Relaxed structures: GdNiAl

In GdNiAl, one Gd atom in 9 was replaced by Zr or Lu. All runs used one cell of 27 atoms, in which the atoms and the lattice relaxed.

GdNiAl (P-62m), spin-polarized, relaxed in PBEsol:
{"group": "P-62m", "cell": {"a": 6.828, "c": 3.958}, "sites": [["Al", "3g", 0, 0.7665, 0.5], ["Gd", "3f", 0, 0.4179, 0], ["Ni", "1a", 0, 0, 0], ["Ni", "2d", "1/3", "2/3", 0.5]]}

GdNiAl (started in P-62m), spin-polarized, relaxed in r2SCAN:
{"group": "P31m", "cell": {"a": 6.887, "c": 4.008}, "sites": [["Al", "3c", 0, 0.2308, 0.5], ["Gd", "3c", 0, 0.5829, 0], ["Ni", "1a", 0, 0, 0], ["Ni", "2b", "1/3", "2/3", 0.4999]]}

Zr substituting for Gd in GdNiAl (P-62m), 1 in 9, spin-polarized, relaxed in PBEsol:
27
Lattice="6.8083 0 3.9041 -3.4046 5.9269 3.9048 -3.4046 -5.9269 3.9048" pbc="T T T"
Al 0.814 -1.38 1.931
Al -1.587 0 1.942
Al 0.814 1.38 1.931
Gd -1.424 -2.472 3.912
Ni -0.009 0 3.908
Gd 2.859 0 3.882
Gd -1.424 2.472 3.912
Ni -0.022 -4.013 5.773
Ni -0.022 4.013 5.773
Ni 3.411 -1.983 5.857
Ni -3.425 -1.926 5.938
Al 0.797 -1.386 5.853
Al -1.631 0 5.933
Al 0.797 1.386 5.853
Ni -3.425 1.926 5.938
Ni 3.411 1.983 5.857
Gd 1.974 -3.449 7.802
Gd -1.42 -2.482 7.809
Ni -6.782 0 7.802
Zr -4.024 0 7.815
Ni 0.054 0 7.814
Gd 2.864 0 7.825
Gd -1.42 2.482 7.809
Gd 1.974 3.449 7.802
Al -1.619 0 9.698
Al 0.823 -1.376 9.788
Al 0.823 1.376 9.788

Zr substituting for Gd in GdNiAl (P-62m), 1 in 9, spin-polarized, relaxed in r2SCAN:
27
Lattice="6.8542 0 3.9666 -3.4272 5.9571 3.9667 -3.4272 -5.9571 3.9667" pbc="T T T"
Al 0.813 -1.368 1.959
Al -1.575 0 1.973
Al 0.813 1.368 1.959
Gd 2.878 0 3.944
Gd -1.433 -2.481 3.974
Ni -0.003 0 3.968
Gd -1.433 2.481 3.974
Ni -0.027 -4.048 5.853
Al 0.793 -1.373 5.946
Al 0.793 1.373 5.946
Ni -0.027 4.048 5.853
Ni 3.435 -1.988 5.951
Ni -3.452 -1.915 6.046
Al -1.619 0 6.026
Ni -3.452 1.915 6.046
Ni 3.435 1.988 5.951
Gd 1.989 -3.468 7.926
Gd -1.427 -2.49 7.933
Ni -6.824 0 7.927
Zr -4.065 0 7.937
Ni 0.061 0 7.939
Gd -1.427 2.49 7.933
Gd 1.989 3.468 7.926
Gd 2.881 0 7.953
Al 0.819 -1.366 9.945
Al -1.609 0 9.852
Al 0.819 1.366 9.945

Lu substituting for Gd in GdNiAl (P-62m), 1 in 9, spin-polarized, relaxed in PBEsol:
27
Lattice="6.8163 0 3.9357 -3.4081 5.9194 3.9355 -3.4081 -5.9194 3.9355" pbc="T T T"
Al 0.805 -1.382 1.955
Al -1.593 0 1.965
Al 0.805 1.382 1.955
Gd -1.421 -2.476 3.936
Ni -0.001 0 3.935
Gd 2.854 0 3.92
Gd -1.421 2.476 3.936
Ni -0.008 -3.963 5.877
Ni -3.409 -1.96 5.929
Ni 3.409 -1.972 5.904
Al 0.8 -1.382 5.903
Al -1.607 0 5.934
Al 0.8 1.382 5.903
Ni -3.409 1.96 5.929
Ni 3.409 1.972 5.904
Ni -0.008 3.963 5.877
Gd 1.982 -3.446 7.869
Gd -1.428 -2.467 7.872
Lu -4.004 0 7.872
Ni 0.027 0 7.876
Gd 2.858 0 7.886
Gd -1.428 2.467 7.872
Gd 1.982 3.446 7.869
Al -1.607 0 9.812
Al 0.807 -1.38 9.852
Al 0.807 1.38 9.852
Ni 0.002 0 11.803

Lu substituting for Gd in GdNiAl (P-62m), 1 in 9, spin-polarized, relaxed in r2SCAN:
27
Lattice="6.8664 0 3.9917 -3.4332 5.9553 3.9917 -3.4332 -5.9553 3.9917" pbc="T T T"
Al 0.801 -1.372 1.981
Al -1.584 0 1.992
Al 0.801 1.372 1.981
Gd -1.43 -2.487 3.994
Ni -0.001 0 3.991
Gd 2.872 0 3.97
Gd -1.43 2.487 3.994
Ni -0.009 -3.997 5.951
Ni -3.436 -1.96 6.023
Ni 3.433 -1.979 5.99
Al 0.798 -1.371 5.986
Al -1.598 0 6.023
Al 0.798 1.371 5.986
Ni -3.436 1.96 6.023
Ni 3.433 1.979 5.99
Ni -0.009 3.997 5.951
Gd 1.995 -3.467 7.982
Gd -1.435 -2.482 7.983
Ni -6.864 0 7.979
Lu -4.042 0 7.984
Ni 0.032 0 7.988
Gd 2.877 0 8.003
Gd -1.435 2.482 7.983
Gd 1.995 3.467 7.982
Al -1.599 0 9.947
Al 0.802 -1.371 9.995
Al 0.802 1.371 9.995
